Crystal record: BeSiBiSb (Cc)

This crystal was derived from BeSiSb2 (I-42d) by replacing 50% of the Sb by Bi in an ordered pattern.

Structure relaxed by r2SCAN in our DFT code. Relaxed separately: the hybrid HSE06 (our DFT code), PBEsol (our DFT code) and r2SCAN+SOC (our DFT code).

Computing times, on virtual CPUs of a shared AMD EPYC server
Method | k-points | One run
r2SCAN (our DFT code) | 6×6×6 | 2.7 min on 1 CPU
r2SCAN (VASP) | 6×6×6 | not given
PBEsol (our DFT code) | 6×6×6 | 90 s on 1 CPU
SCAN+rVV10 (VASP) | 6×6×6 | not given
r2SCAN+SOC (our DFT code) | 6×6×6 | 2.4 min on 2 CPUs
HSE06 (our DFT code) | 3×3×3 | 1.7 min on 1 CPU
HISS+SOC (our DFT code) | 3×3×3 | 3.4 min on 6 CPUs
One run is the wall time to compute the 8-atom cell from scratch, at fixed geometry with those k-points, plus any analysis of its bands, orbitals and charges, which differs between methods. Semilocal runs correct the energies, forces and stresses of HSE06 (our DFT code) and HISS+SOC (our DFT code) for a coarse k-mesh, and a single run's time leaves them out.

The HSE06 k-mesh is coarse, which can put its gap about 0.05 eV off.

The crystal is monoclinic, Cc (No. 9), with a = 8.360 Å, b = 8.362 Å, c = 7.240 Å, β = 125.2°. Its sites are Be 4a (0.369, 0.365, 0.500); Si 4a (0.381, 0.122, 0.000); Bi 4a (0.488, 0.389, 0.250); Sb 4a (0.012, 0.366, 0.250).

At 0 K, r2SCAN finds no imaginary vibration at the zone centre. In r2SCAN it is unstable against its elements.

Property | Method and value
Band gap (eV) | r2SCAN gives 0.54, HSE06 gives 0.82, PBEsol gives 0.25, r2SCAN+SOC gives 0.20
Formation energy (eV/atom) | r2SCAN gives 0.160, HSE06 gives 0.141, PBEsol gives 0.208, r2SCAN+SOC gives 0.183
Volume per atom (Å³) | r2SCAN gives 25.86, HSE06 gives 25.56, PBEsol gives 25.40, r2SCAN+SOC gives 25.87
Bulk modulus (GPa) | PBEsol gives 57
Harmonic-mean electron mass (m_e) | HSE06 gives 0.296
Harmonic-mean hole mass (m_e) | r2SCAN gives 0.17, HSE06 gives 0.19
Shear modulus (GPa) | PBEsol gives 36
Debye temperature from elasticity (K) | PBEsol gives 276

In r2SCAN the gap is indirect; the conduction edge is mainly Bi p, Sb p and Si s.